Relaxed structures: InCuO

In InCuO, every In atom was replaced by Ag, Au or Tl. Each began in the structure of InCuO, and the atoms and the lattice relaxed within its symmetry.

AgCuO (Cmme), relaxed in LDA (VASP):
{"group": "Cmme", "cell": {"a": 5.847, "b": 7.489, "c": 3.844}, "sites": [["Ag", "4c", 0, 0, 0], ["Cu", "4f", 0.25, 0.25, 0.5], ["O", "4g", 0, 0.25, 0.7693]]}

AuCuO (Cmme), relaxed in LDA (VASP):
{"group": "Cmme", "cell": {"a": 6.019, "b": 6.846, "c": 4.173}, "sites": [["Au", "4c", 0, 0, 0], ["Cu", "4f", 0.25, 0.25, 0.5], ["O", "4g", 0, 0.25, 0.7417]]}

AuCuO (Cmme), held on the lattice of InCuO, relaxed in LDA (VASP):
{"group": "Cmme", "cell": {"a": 5.868, "b": 8.544, "c": 3.852}, "sites": [["Au", "4c", 0, 0, 0], ["Cu", "4f", 0.25, 0.25, 0.5], ["O", "4g", 0, 0.25, 0.7865]]}
